Relaxed structures: Y2HfN3

Films of Y2HfN3 were cut with (001) or (110) faces. Each has the bulk's composition, and bare surfaces. Indices refer to the conventional cell of the ordered crystal (I4/mmm). On the cubic axes of the simpler crystal in which Y and Hf aren't told apart, (001) is of the type {100} and (110) is of the type {100}. The in-plane lattice was held at the bulk's, and all atoms relaxed.

Y2HfN3 (I4/mmm), relaxed in r2SCAN+SOC:
{"group": "I4/mmm", "cell": {"a": 3.371, "c": 14.226}, "sites": [["Hf", "2a", 0, 0, 0], ["N", "2b", 0, 0, 0.5], ["N", "4e", 0, 0, 0.1572], ["Y", "4e", 0, 0, 0.3353]]}

The (001) surface of Y2HfN3 (I4/mmm), 14.1 Å film, relaxed in r2SCAN:
12
Lattice="3.3711 0 0 0 3.3711 0 0 0 24.7322" pbc="T T F"
Y 0 0 6.497
N 1.686 1.686 6.649
N 0 0 8.78
Hf 1.686 1.686 8.844
N 1.686 1.686 11.047
Y 0 0 11.174
Y 1.686 1.686 13.558
N 0 0 13.685
Hf 0 0 15.889
N 1.686 1.686 15.953
N 0 0 18.083
Y 1.686 1.686 18.235

The (001) surface of Y2HfN3 (I4/mmm), 14.1 Å film, relaxed in PBEsol:
12
Lattice="3.3452 0 0 0 3.3452 0 0 0 24.7322" pbc="T T F"
Y 0 0 6.556
N 1.673 1.673 6.667
N 0 0 8.808
Hf 1.673 1.673 8.876
N 1.673 1.673 11.064
Y 0 0 11.187
Y 1.673 1.673 13.545
N 0 0 13.668
Hf 0 0 15.856
N 1.673 1.673 15.924
N 0 0 18.066
Y 1.673 1.673 18.176

The (001) surface of Y2HfN3 (I4/mmm), 14.1 Å film, relaxed in r2SCAN+SOC:
12
Lattice="3.3709 0 0 0 3.3709 0 0 0 24.7322" pbc="T T F"
Y 0 0 6.499
N 1.685 1.685 6.652
N 0 0 8.781
Hf 1.685 1.685 8.845
N 1.685 1.685 11.046
Y 0 0 11.174
Y 1.685 1.685 13.558
N 0 0 13.686
Hf 0 0 15.887
N 1.685 1.685 15.952
N 0 0 18.08
Y 1.685 1.685 18.233

The (110) surface of Y2HfN3 (I4/mmm), 9.5 Å film, relaxed in r2SCAN:
24
Lattice="7.503 -0.0026 0 -1.5131 4.521 0 0 0 20.0963" pbc="T T F"
Y 2.187 0.732 6.467
N 4.681 1.567 6.456
N 1.309 2.952 6.456
Y 3.803 3.786 6.467
N 0 0 6.675
Hf -0.757 2.261 6.751
N 2.155 0.721 8.802
N 3.834 3.797 8.802
Hf 0 0 8.901
Y 4.48 1.499 8.865
N -0.757 2.261 8.858
Y 1.51 3.019 8.865
N 0 0 11.239
Y 2.266 0.759 11.231
Hf -0.757 2.261 11.195
Y 3.723 3.76 11.231
N 4.591 1.537 11.295
N 1.399 2.982 11.295
Hf 0 0 13.345
N -0.757 2.261 13.422
N 2.065 0.691 13.641
Y 4.559 1.526 13.629
Y 1.431 2.993 13.629
N 3.925 3.827 13.641

The (110) surface of Y2HfN3 (I4/mmm), 9.5 Å film, relaxed in PBEsol:
24
Lattice="7.4534 0.0001 0 -1.5015 4.4863 0 0 0 20.0963" pbc="T T F"
Y 2.179 0.729 6.498
N 4.644 1.554 6.479
N 1.308 2.932 6.479
Y 3.773 3.757 6.498
N 0 0 6.689
Hf -0.751 2.243 6.771
N 2.144 0.717 8.81
N 3.808 3.769 8.81
Hf 0 0 8.91
Y 4.449 1.489 8.876
N -0.751 2.243 8.873
Y 1.503 2.997 8.876
N 0 0 11.224
Y 2.253 0.754 11.221
Hf -0.751 2.243 11.186
Y 3.698 3.732 11.221
N 4.559 1.526 11.287
N 1.393 2.961 11.287
Hf 0 0 13.326
N -0.751 2.243 13.407
N 2.058 0.689 13.618
Y 4.524 1.514 13.598
Y 1.428 2.972 13.598
N 3.894 3.797 13.618

The (110) surface of Y2HfN3 (I4/mmm), 9.5 Å film, relaxed in r2SCAN+SOC:
24
Lattice="7.5014 -0.003 0 -1.513 4.5207 0 0 0 20.0963" pbc="T T F"
Y 2.186 0.732 6.468
N 4.682 1.567 6.456
N 1.306 2.951 6.456
Y 3.802 3.786 6.468
N 0 0 6.676
Hf -0.756 2.26 6.753
N 2.154 0.721 8.801
N 3.834 3.797 8.801
Hf 0 0 8.902
Y 4.479 1.499 8.866
N -0.756 2.26 8.858
Y 1.509 3.019 8.866
N 0 0 11.238
Y 2.266 0.758 11.231
Hf -0.756 2.26 11.194
Y 3.723 3.759 11.231
N 4.591 1.536 11.295
N 1.398 2.981 11.295
Hf 0 0 13.344
N -0.756 2.26 13.42
N 2.063 0.69 13.64
Y 4.559 1.526 13.629
Y 1.429 2.992 13.629
N 3.926 3.827 13.64
